Relaxed structures: Hf2S

In Hf2S, every Hf atom was replaced by Ti or Zr. Each began in the structure of Hf2S, and the atoms and the lattice relaxed within its symmetry.

Hf2S (P63/mmc), relaxed in LDA (GPAW):
{"group": "P6_3/mmc", "cell": {"a": 3.321, "c": 11.569}, "sites": [["Hf", "4f", "1/3", "2/3", 0.1013], ["S", "2b", 0, 0, 0.25]]}

Hf2S (P63/mmc), relaxed in mBEEF (VASP):
{"group": "P6_3/mmc", "cell": {"a": 3.355, "c": 11.641}, "sites": [["Hf", "4f", "1/3", "2/3", 0.0997], ["S", "2b", 0, 0, 0.25]]}

Hf2S (P63/mmc), relaxed in LAK (VASP):
{"group": "P6_3/mmc", "cell": {"a": 3.405, "c": 11.862}, "sites": [["Hf", "4f", "1/3", "2/3", 0.0996], ["S", "2b", 0, 0, 0.25]]}

Ti2S (P63/mmc), relaxed in LAK (VASP):
{"group": "P6_3/mmc", "cell": {"a": 3.229, "c": 10.979}, "sites": [["S", "2b", 0, 0, 0.25], ["Ti", "4f", "1/3", "2/3", 0.0983]]}

Zr2S (P63/mmc), relaxed in LDA (GPAW):
{"group": "P6_3/mmc", "cell": {"a": 3.373, "c": 11.709}, "sites": [["S", "2b", 0, 0, 0.25], ["Zr", "4f", "1/3", "2/3", 0.1041]]}

Zr2S (P63/mmc), relaxed in mBEEF (VASP):
{"group": "P6_3/mmc", "cell": {"a": 3.438, "c": 11.88}, "sites": [["S", "2b", 0, 0, 0.25], ["Zr", "4f", "1/3", "2/3", 0.1028]]}

Zr2S (P63/mmc), relaxed in LAK (VASP):
{"group": "P6_3/mmc", "cell": {"a": 3.486, "c": 12.081}, "sites": [["S", "2b", 0, 0, 0.25], ["Zr", "4f", "1/3", "2/3", 0.1022]]}

Ti2S (P63/mmc), held on the lattice of Hf2S, relaxed in r2SCAN (VASP):
{"group": "P6_3/mmc", "cell": {"a": 3.375, "c": 11.714}, "sites": [["S", "2b", 0, 0, 0.25], ["Ti", "4f", "1/3", "2/3", 0.1014]]}

Ti2S (P63/mmc), held on the lattice of Hf2S, relaxed in LDA (GPAW):
{"group": "P6_3/mmc", "cell": {"a": 3.322, "c": 11.568}, "sites": [["S", "2b", 0, 0, 0.25], ["Ti", "4f", "1/3", "2/3", 0.1043]]}

Ti2S (P63/mmc), held on the lattice of Hf2S, relaxed in mBEEF (VASP):
{"group": "P6_3/mmc", "cell": {"a": 3.355, "c": 11.641}, "sites": [["S", "2b", 0, 0, 0.25], ["Ti", "4f", "1/3", "2/3", 0.102]]}

Ti2S (P63/mmc), held on the lattice of Hf2S, relaxed in LAK (VASP):
{"group": "P6_3/mmc", "cell": {"a": 3.406, "c": 11.862}, "sites": [["S", "2b", 0, 0, 0.25], ["Ti", "4f", "1/3", "2/3", 0.1011]]}
